Computed properties of Ba2AlAs (Amm2)

The starting structure is that of BaSn (Cmcm), with Sn replaced by equal parts of Al and As in one ordered arrangement.

PBE: plane-wave DFT (GPAW), gave the structure
SevenNet-l3i5: machine-learned potential, relaxed for itself

Computing times, on virtual CPUs of a shared server
Method | k-points | One run
PBE (GPAW) | 9×8×8 | 64 s on 2 CPUs
SevenNet-l3i5 | n/a | under 1 s on 1 CPU
One run is the wall time to compute the 4-atom cell from scratch, at fixed geometry with those k-points, plus any analysis of its bands, orbitals and charges, which differs between methods.

The density of states is a broadened average over interpolated bands, and can be 20% or more from the value at the Fermi level itself. The Fermi velocity is from interpolated bands, which at times puts it 10 to 20% too low.

Property | PBE | SevenNet-l3i5
Formation energy (eV/atom) | −0.637 | −0.647
Volume per atom (Å³) | 34.25 | 34.78
Bulk modulus (GPa) | 29 | 23
Density of states at E_F (states/eV per atom) | 0.55 | n/a
Shear modulus (GPa) | 17 | 15
Debye temperature from elasticity (K) | 197 | 182
Highest phonon at Γ (cm⁻¹) | 232 | 210
Mean Fermi velocity (10⁵ m/s) | 2.9 | n/a

It has no band gap in PBE.

At 0 K, PBE finds no imaginary vibration at the zone centre.

The crystal is orthorhombic, Amm2 (No. 38), with a = 4.341 Å, b = 5.097 Å, c = 12.385 Å. Its sites are Al 2a (0, 0, 0.5618); As 2b (1/2, 0, 0.4348); Ba 2a (0, 0, 0.8604), 2b (1/2, 0, 0.1431).